Relaxed structures: C6H12N2S4

Hydrostatic pressure was applied to C6H12N2S4. The atoms and the lattice relaxed at each pressure.

C6H12N2S4 (P-1), relaxed in r2SCAN+D3(BJ) (our DFT code):
{"group": "P-1", "cell": {"a": 5.691, "b": 6.5, "c": 7.527, "alpha": 69.74, "beta": 73.83, "gamma": 83.39}, "sites": [["C", "2i", 0.1103, 0.4256, 0.4823], ["C", "2i", 0.1139, 0.0352, 0.9469], ["C", "2i", 0.2893, 0.9225, 0.8277], ["H", "2i", 0.0579, 0.2603, 0.5055], ["H", "2i", 0.1704, 0.5087, 0.1772], ["H", "2i", 0.1754, 0.1853, 0.9507], ["H", "2i", 0.2282, 0.4156, 0.5771], ["H", "2i", 0.3126, 0.6728, 0.2466], ["H", "2i", 0.4241, 0.422, 0.2585], ["N", "2i", 0.2588, 0.5133, 0.2779], ["S", "2i", 0.2082, 0.6874, 0.8098], ["S", "2i", 0.4305, 0.9719, 0.288]]}

C6H12N2S4 (P-1), relaxed in rVV10 (our DFT code):
{"group": "P-1", "cell": {"a": 5.705, "b": 6.63, "c": 7.483, "alpha": 69.42, "beta": 73.96, "gamma": 83.81}, "sites": [["C", "2i", 0.1104, 0.4268, 0.4831], ["C", "2i", 0.1155, 0.0334, 0.9468], ["C", "2i", 0.2881, 0.9221, 0.8271], ["H", "2i", 0.0575, 0.2653, 0.5002], ["H", "2i", 0.1806, 0.1803, 0.951], ["H", "2i", 0.1852, 0.5228, 0.1701], ["H", "2i", 0.223, 0.4111, 0.5851], ["H", "2i", 0.3246, 0.6762, 0.2528], ["H", "2i", 0.4327, 0.4273, 0.2603], ["N", "2i", 0.2686, 0.5194, 0.2787], ["S", "2i", 0.2015, 0.689, 0.8119], ["S", "2i", 0.4288, 0.9743, 0.2927]]}

C6H12N2S4 (P-1), relaxed in LDA (VASP):
{"group": "P-1", "cell": {"a": 5.53, "b": 6.45, "c": 7.177, "alpha": 67.85, "beta": 74.75, "gamma": 83.35}, "sites": [["C", "2i", 0.113, 0.4259, 0.4845], ["C", "2i", 0.1182, 0.034, 0.9462], ["C", "2i", 0.2891, 0.9232, 0.8222], ["H", "2i", 0.0601, 0.2571, 0.5043], ["H", "2i", 0.1858, 0.1839, 0.9542], ["H", "2i", 0.1891, 0.5319, 0.1582], ["H", "2i", 0.2268, 0.4056, 0.5964], ["H", "2i", 0.3295, 0.6873, 0.2511], ["H", "2i", 0.445, 0.428, 0.2603], ["N", "2i", 0.2732, 0.5238, 0.2764], ["S", "2i", 0.1929, 0.6934, 0.8016], ["S", "2i", 0.423, 0.9749, 0.3018]]}

C6H12N2S4 (P-1), relaxed in HSE06+D3(BJ) (our DFT code):
{"group": "P-1", "cell": {"a": 5.684, "b": 6.583, "c": 7.477, "alpha": 70.95, "beta": 73.57, "gamma": 84.34}, "sites": [["C", "2i", 0.1088, 0.4272, 0.4797], ["C", "2i", 0.1142, 0.0343, 0.9476], ["C", "2i", 0.2909, 0.9206, 0.8294], ["H", "2i", 0.0526, 0.2679, 0.494], ["H", "2i", 0.1759, 0.1834, 0.9511], ["H", "2i", 0.1799, 0.5219, 0.1726], ["H", "2i", 0.2224, 0.4097, 0.5795], ["H", "2i", 0.3218, 0.6722, 0.2553], ["H", "2i", 0.4266, 0.4271, 0.2566], ["N", "2i", 0.2642, 0.5179, 0.279], ["S", "2i", 0.209, 0.6848, 0.818], ["S", "2i", 0.4302, 0.9741, 0.2886]]}

C6H12N2S4 (P-1), at 1 GPa, relaxed in r2SCAN+D3(BJ) (VASP):
{"group": "P-1", "cell": {"a": 5.597, "b": 6.402, "c": 7.399, "alpha": 67.73, "beta": 74.25, "gamma": 82.58}, "sites": [["C", "2i", 0.1138, 0.4248, 0.4849], ["C", "2i", 0.1155, 0.0357, 0.9455], ["C", "2i", 0.2893, 0.9219, 0.8241], ["H", "2i", 0.0656, 0.254, 0.5116], ["H", "2i", 0.1776, 0.5133, 0.1715], ["H", "2i", 0.1803, 0.1866, 0.9492], ["H", "2i", 0.232, 0.4153, 0.5835], ["H", "2i", 0.3152, 0.6828, 0.2424], ["H", "2i", 0.435, 0.4255, 0.2602], ["N", "2i", 0.265, 0.5181, 0.2759], ["S", "2i", 0.198, 0.6915, 0.8019], ["S", "2i", 0.424, 0.978, 0.2903]]}

C6H12N2S4 (P-1), at 1 GPa, relaxed in rVV10 (our DFT code):
{"group": "P-1", "cell": {"a": 5.627, "b": 6.522, "c": 7.394, "alpha": 67.87, "beta": 74.32, "gamma": 83.07}, "sites": [["C", "2i", 0.1133, 0.426, 0.4851], ["C", "2i", 0.1166, 0.0341, 0.9456], ["C", "2i", 0.2877, 0.9224, 0.8239], ["H", "2i", 0.0642, 0.2589, 0.5072], ["H", "2i", 0.1837, 0.1819, 0.9502], ["H", "2i", 0.1861, 0.5223, 0.1671], ["H", "2i", 0.2279, 0.4129, 0.5879], ["H", "2i", 0.3232, 0.6832, 0.247], ["H", "2i", 0.4387, 0.4285, 0.2611], ["N", "2i", 0.2706, 0.5215, 0.2765], ["S", "2i", 0.1939, 0.6923, 0.8036], ["S", "2i", 0.4236, 0.9779, 0.2943]]}

C6H12N2S4 (P-1), at 1 GPa, relaxed in LDA (VASP):
{"group": "P-1", "cell": {"a": 5.454, "b": 6.359, "c": 7.127, "alpha": 66.72, "beta": 75.03, "gamma": 82.82}, "sites": [["C", "2i", 0.1158, 0.4254, 0.4857], ["C", "2i", 0.1193, 0.0347, 0.9453], ["C", "2i", 0.2893, 0.9233, 0.8199], ["H", "2i", 0.0662, 0.2512, 0.5106], ["H", "2i", 0.1878, 0.5299, 0.1565], ["H", "2i", 0.1888, 0.1858, 0.9531], ["H", "2i", 0.2327, 0.4084, 0.597], ["H", "2i", 0.3273, 0.6935, 0.2453], ["H", "2i", 0.4501, 0.4291, 0.2601], ["N", "2i", 0.2741, 0.5253, 0.2741], ["S", "2i", 0.1863, 0.6963, 0.7952], ["S", "2i", 0.4175, 0.978, 0.3034]]}

C6H12N2S4 (P-1), at 1 GPa, relaxed in HSE06+D3(BJ) (our DFT code):
{"group": "P-1", "cell": {"a": 5.613, "b": 6.446, "c": 7.36, "alpha": 68.67, "beta": 74.15, "gamma": 83.12}, "sites": [["C", "2i", 0.1123, 0.4258, 0.4834], ["C", "2i", 0.1149, 0.035, 0.9466], ["C", "2i", 0.2894, 0.9206, 0.8256], ["H", "2i", 0.0617, 0.2592, 0.5045], ["H", "2i", 0.179, 0.1847, 0.9512], ["H", "2i", 0.1821, 0.52, 0.1697], ["H", "2i", 0.2268, 0.4117, 0.5854], ["H", "2i", 0.3197, 0.6798, 0.2488], ["H", "2i", 0.4331, 0.4266, 0.2605], ["N", "2i", 0.2666, 0.5193, 0.2778], ["S", "2i", 0.1998, 0.6886, 0.8071], ["S", "2i", 0.4262, 0.9792, 0.2892]]}

C6H12N2S4 (P-1), at 2 GPa, relaxed in r2SCAN+D3(BJ) (our DFT code):
{"group": "P-1", "cell": {"a": 5.546, "b": 6.352, "c": 7.334, "alpha": 66.96, "beta": 74.52, "gamma": 82.25}, "sites": [["C", "2i", 0.1154, 0.4245, 0.486], ["C", "2i", 0.1161, 0.0359, 0.9449], ["C", "2i", 0.2887, 0.9218, 0.8228], ["H", "2i", 0.0689, 0.2514, 0.5145], ["H", "2i", 0.1796, 0.5142, 0.1697], ["H", "2i", 0.1822, 0.187, 0.9485], ["H", "2i", 0.2338, 0.4157, 0.5858], ["H", "2i", 0.3152, 0.6866, 0.2404], ["H", "2i", 0.4387, 0.4266, 0.2613], ["N", "2i", 0.2668, 0.5197, 0.2752], ["S", "2i", 0.1929, 0.6929, 0.7984], ["S", "2i", 0.4208, 0.9804, 0.292]]}

C6H12N2S4 (P-1), at 2 GPa, relaxed in rVV10 (our DFT code):
{"group": "P-1", "cell": {"a": 5.564, "b": 6.443, "c": 7.335, "alpha": 66.9, "beta": 74.56, "gamma": 82.63}, "sites": [["C", "2i", 0.1155, 0.4254, 0.4863], ["C", "2i", 0.1175, 0.0345, 0.945], ["C", "2i", 0.2879, 0.9222, 0.8222], ["H", "2i", 0.0688, 0.2543, 0.5119], ["H", "2i", 0.1862, 0.1833, 0.9495], ["H", "2i", 0.1866, 0.5209, 0.1653], ["H", "2i", 0.2319, 0.4144, 0.5893], ["H", "2i", 0.3217, 0.6886, 0.2425], ["H", "2i", 0.4435, 0.4298, 0.2614], ["N", "2i", 0.272, 0.5229, 0.2748], ["S", "2i", 0.1886, 0.6944, 0.7986], ["S", "2i", 0.4192, 0.9808, 0.2954]]}

C6H12N2S4 (P-1), at 2 GPa, relaxed in LDA (VASP):
{"group": "P-1", "cell": {"a": 5.382, "b": 6.299, "c": 7.091, "alpha": 65.91, "beta": 75.17, "gamma": 82.54}, "sites": [["C", "2i", 0.1183, 0.4255, 0.4864], ["C", "2i", 0.1207, 0.0351, 0.9444], ["C", "2i", 0.2897, 0.9232, 0.8183], ["H", "2i", 0.0713, 0.2474, 0.5149], ["H", "2i", 0.1884, 0.5294, 0.1551], ["H", "2i", 0.192, 0.1873, 0.9516], ["H", "2i", 0.2376, 0.4111, 0.5973], ["H", "2i", 0.3266, 0.6991, 0.2412], ["H", "2i", 0.4557, 0.4313, 0.2596], ["N", "2i", 0.2761, 0.5275, 0.2722], ["S", "2i", 0.18, 0.6987, 0.7914], ["S", "2i", 0.4121, 0.9808, 0.3056]]}

C6H12N2S4 (P-1), at 2 GPa, relaxed in HSE06+D3(BJ) (our DFT code):
{"group": "P-1", "cell": {"a": 5.548, "b": 6.36, "c": 7.287, "alpha": 67.49, "beta": 74.46, "gamma": 82.59}, "sites": [["C", "2i", 0.1146, 0.4252, 0.4848], ["C", "2i", 0.1157, 0.0357, 0.9455], ["C", "2i", 0.2893, 0.9208, 0.8232], ["H", "2i", 0.0668, 0.2539, 0.51], ["H", "2i", 0.1812, 0.1867, 0.95], ["H", "2i", 0.1827, 0.5186, 0.1674], ["H", "2i", 0.231, 0.4134, 0.5873], ["H", "2i", 0.318, 0.6855, 0.2436], ["H", "2i", 0.438, 0.4276, 0.261], ["N", "2i", 0.268, 0.5208, 0.2758], ["S", "2i", 0.1938, 0.6912, 0.8009], ["S", "2i", 0.4219, 0.9821, 0.2906]]}

C6H12N2S4 (P-1), at 4 GPa, relaxed in r2SCAN+D3(BJ) (our DFT code):
{"group": "P-1", "cell": {"a": 5.386, "b": 6.298, "c": 7.241, "alpha": 65.44, "beta": 74.83, "gamma": 81.76}, "sites": [["C", "2i", 0.1189, 0.0361, 0.9427], ["C", "2i", 0.1205, 0.4255, 0.4867], ["C", "2i", 0.2895, 0.9211, 0.8192], ["H", "2i", 0.0782, 0.2487, 0.5167], ["H", "2i", 0.1863, 0.5241, 0.1638], ["H", "2i", 0.1896, 0.1879, 0.9443], ["H", "2i", 0.2412, 0.417, 0.589], ["H", "2i", 0.3193, 0.6985, 0.2377], ["H", "2i", 0.4531, 0.4348, 0.2596], ["N", "2i", 0.2746, 0.528, 0.2722], ["S", "2i", 0.1789, 0.6982, 0.7931], ["S", "2i", 0.4093, 0.9884, 0.2966]]}

C6H12N2S4 (P-1), at 4 GPa, relaxed in rVV10 (our DFT code):
{"group": "P-1", "cell": {"a": 5.416, "b": 6.367, "c": 7.265, "alpha": 65.45, "beta": 74.73, "gamma": 82.02}, "sites": [["C", "2i", 0.1202, 0.0349, 0.943], ["C", "2i", 0.1207, 0.4263, 0.4867], ["C", "2i", 0.2891, 0.9214, 0.819], ["H", "2i", 0.0789, 0.2505, 0.5152], ["H", "2i", 0.1908, 0.5269, 0.1608], ["H", "2i", 0.1928, 0.1848, 0.9457], ["H", "2i", 0.2402, 0.4173, 0.5903], ["H", "2i", 0.3226, 0.7003, 0.2377], ["H", "2i", 0.4564, 0.4375, 0.2588], ["N", "2i", 0.2778, 0.5301, 0.2713], ["S", "2i", 0.1762, 0.6989, 0.7931], ["S", "2i", 0.4079, 0.9885, 0.299]]}

C6H12N2S4 (P-1), at 4 GPa, relaxed in LDA (VASP):
{"group": "P-1", "cell": {"a": 5.276, "b": 6.209, "c": 7.026, "alpha": 64.9, "beta": 75.4, "gamma": 82.31}, "sites": [["C", "2i", 0.1215, 0.4252, 0.4873], ["C", "2i", 0.1229, 0.0359, 0.9435], ["C", "2i", 0.291, 0.9231, 0.8164], ["H", "2i", 0.0766, 0.242, 0.52], ["H", "2i", 0.19, 0.5292, 0.1522], ["H", "2i", 0.1966, 0.1899, 0.9499], ["H", "2i", 0.2439, 0.4133, 0.5981], ["H", "2i", 0.3265, 0.7065, 0.2361], ["H", "2i", 0.464, 0.4341, 0.2585], ["N", "2i", 0.2794, 0.5301, 0.2695], ["S", "2i", 0.1719, 0.7012, 0.7872], ["S", "2i", 0.4044, 0.9833, 0.3097]]}

C6H12N2S4 (P-1), at 4 GPa, relaxed in HSE06+D3(BJ) (our DFT code):
{"group": "P-1", "cell": {"a": 5.385, "b": 6.291, "c": 7.188, "alpha": 65.77, "beta": 74.9, "gamma": 81.9}, "sites": [["C", "2i", 0.1181, 0.0363, 0.9432], ["C", "2i", 0.12, 0.4259, 0.4859], ["C", "2i", 0.2899, 0.9201, 0.8194], ["H", "2i", 0.0771, 0.25, 0.5136], ["H", "2i", 0.1879, 0.1883, 0.9455], ["H", "2i", 0.1879, 0.5264, 0.162], ["H", "2i", 0.2392, 0.4149, 0.5908], ["H", "2i", 0.3199, 0.6979, 0.2395], ["H", "2i", 0.452, 0.4353, 0.2598], ["N", "2i", 0.2748, 0.5285, 0.2728], ["S", "2i", 0.1795, 0.6973, 0.7939], ["S", "2i", 0.4105, 0.9911, 0.2941]]}
